Relaxed structures: PtNiSi

In PtNiSi, every Ni atom was replaced by Co, Pd or Ir. Each began in the structure of PtNiSi, and the atoms and the lattice relaxed within its symmetry.

PtCoSi (F-43m), unstable to distortion according to a learned potential, relaxed in PBEsol (GPAW):
{"group": "F-43m", "cell": {"a": 5.544}, "sites": [["Co", "4a", 0, 0, 0], ["Pt", "4c", 0.25, 0.25, 0.25], ["Si", "4d", 0.25, 0.25, 0.75]]}

PtPdSi (F-43m), unstable to distortion according to a learned potential, relaxed in PBEsol (GPAW):
{"group": "F-43m", "cell": {"a": 5.852}, "sites": [["Pd", "4a", 0, 0, 0], ["Pt", "4c", 0.25, 0.25, 0.25], ["Si", "4d", 0.25, 0.25, 0.75]]}

PtIrSi (F-43m), unstable to distortion according to a learned potential, relaxed in PBEsol (GPAW):
{"group": "F-43m", "cell": {"a": 5.847}, "sites": [["Ir", "4a", 0, 0, 0], ["Pt", "4c", 0.25, 0.25, 0.25], ["Si", "4d", 0.25, 0.25, 0.75]]}

PtIrSi (F-43m), held on the lattice of PtNiSi, relaxed in PBEsol (GPAW):
{"group": "F-43m", "cell": {"a": 5.554}, "sites": [["Ir", "4a", 0, 0, 0], ["Pt", "4c", 0.25, 0.25, 0.25], ["Si", "4d", 0.25, 0.25, 0.75]]}
